Relaxed structures: In6AlP3As4

Hydrostatic pressure was applied to In6AlP3As4. The atoms and the lattice relaxed at each pressure.

In6AlP3As4 (R3m), relaxed in PBEsol (VASP):
{"group": "R3m", "cell": {"a": 3.866, "c": 68.008}, "sites": [["Al", "3a", 0, 0, 0.0709], ["As", "3a", 0, 0, 0.0025], ["As", "3a", 0, 0, 0.1395], ["As", "3a", 0, 0, 0.5725], ["As", "3a", 0, 0, 0.8559], ["In", "3a", 0, 0, 0.2144], ["In", "3a", 0, 0, 0.3613], ["In", "3a", 0, 0, 0.4975], ["In", "3a", 0, 0, 0.644], ["In", "3a", 0, 0, 0.7804], ["In", "3a", 0, 0, 0.9315], ["P", "3a", 0, 0, 0.2876], ["P", "3a", 0, 0, 0.4235], ["P", "3a", 0, 0, 0.7185]]}

In6AlP3As4 (R3m), at 1 GPa, relaxed in r2SCAN (VASP):
{"group": "R3m", "cell": {"a": 3.877, "c": 67.879}, "sites": [["Al", "3a", 0, 0, 0.0709], ["As", "3a", 0, 0, 0.0024], ["As", "3a", 0, 0, 0.1397], ["As", "3a", 0, 0, 0.5723], ["As", "3a", 0, 0, 0.856], ["In", "3a", 0, 0, 0.2144], ["In", "3a", 0, 0, 0.361], ["In", "3a", 0, 0, 0.4976], ["In", "3a", 0, 0, 0.6439], ["In", "3a", 0, 0, 0.7808], ["In", "3a", 0, 0, 0.9313], ["P", "3a", 0, 0, 0.2874], ["P", "3a", 0, 0, 0.4238], ["P", "3a", 0, 0, 0.7184]]}

In6AlP3As4 (R3m), at 1 GPa, relaxed in PBEsol (VASP):
{"group": "R3m", "cell": {"a": 3.85, "c": 67.732}, "sites": [["Al", "3a", 0, 0, 0.9291], ["As", "3a", 0, 0, 0.1441], ["As", "3a", 0, 0, 0.4275], ["As", "3a", 0, 0, 0.8605], ["As", "3a", 0, 0, 0.9974], ["In", "3a", 0, 0, 0.0685], ["In", "3a", 0, 0, 0.2196], ["In", "3a", 0, 0, 0.356], ["In", "3a", 0, 0, 0.5025], ["In", "3a", 0, 0, 0.6387], ["In", "3a", 0, 0, 0.7856], ["P", "3a", 0, 0, 0.2815], ["P", "3a", 0, 0, 0.5765], ["P", "3a", 0, 0, 0.7124]]}

In6AlP3As4 (R3m), at 2 GPa, relaxed in r2SCAN (VASP):
{"group": "R3m", "cell": {"a": 3.864, "c": 67.568}, "sites": [["Al", "3a", 0, 0, 0.0709], ["As", "3a", 0, 0, 0.0024], ["As", "3a", 0, 0, 0.1397], ["As", "3a", 0, 0, 0.5723], ["As", "3a", 0, 0, 0.856], ["In", "3a", 0, 0, 0.2144], ["In", "3a", 0, 0, 0.361], ["In", "3a", 0, 0, 0.4976], ["In", "3a", 0, 0, 0.644], ["In", "3a", 0, 0, 0.7808], ["In", "3a", 0, 0, 0.9312], ["P", "3a", 0, 0, 0.2875], ["P", "3a", 0, 0, 0.4238], ["P", "3a", 0, 0, 0.7183]]}

In6AlP3As4 (R3m), at 2 GPa, relaxed in PBEsol (VASP):
{"group": "R3m", "cell": {"a": 3.836, "c": 67.479}, "sites": [["Al", "3a", 0, 0, 0.9291], ["As", "3a", 0, 0, 0.1441], ["As", "3a", 0, 0, 0.4275], ["As", "3a", 0, 0, 0.8605], ["As", "3a", 0, 0, 0.9974], ["In", "3a", 0, 0, 0.0685], ["In", "3a", 0, 0, 0.2196], ["In", "3a", 0, 0, 0.356], ["In", "3a", 0, 0, 0.5025], ["In", "3a", 0, 0, 0.6386], ["In", "3a", 0, 0, 0.7856], ["P", "3a", 0, 0, 0.2815], ["P", "3a", 0, 0, 0.5765], ["P", "3a", 0, 0, 0.7124]]}

In6AlP3As4 (R3m), at 3 GPa, relaxed in r2SCAN (VASP):
{"group": "R3m", "cell": {"a": 3.849, "c": 67.338}, "sites": [["Al", "3a", 0, 0, 0.9291], ["As", "3a", 0, 0, 0.144], ["As", "3a", 0, 0, 0.4276], ["As", "3a", 0, 0, 0.8603], ["As", "3a", 0, 0, 0.9976], ["In", "3a", 0, 0, 0.0688], ["In", "3a", 0, 0, 0.2192], ["In", "3a", 0, 0, 0.356], ["In", "3a", 0, 0, 0.5024], ["In", "3a", 0, 0, 0.639], ["In", "3a", 0, 0, 0.7856], ["P", "3a", 0, 0, 0.2817], ["P", "3a", 0, 0, 0.5763], ["P", "3a", 0, 0, 0.7125]]}

In6AlP3As4 (R3m), at 3 GPa, relaxed in PBEsol (VASP):
{"group": "R3m", "cell": {"a": 3.822, "c": 67.235}, "sites": [["Al", "3a", 0, 0, 0.9291], ["As", "3a", 0, 0, 0.1441], ["As", "3a", 0, 0, 0.4275], ["As", "3a", 0, 0, 0.8605], ["As", "3a", 0, 0, 0.9974], ["In", "3a", 0, 0, 0.0686], ["In", "3a", 0, 0, 0.2196], ["In", "3a", 0, 0, 0.356], ["In", "3a", 0, 0, 0.5025], ["In", "3a", 0, 0, 0.6386], ["In", "3a", 0, 0, 0.7856], ["P", "3a", 0, 0, 0.2815], ["P", "3a", 0, 0, 0.5765], ["P", "3a", 0, 0, 0.7124]]}
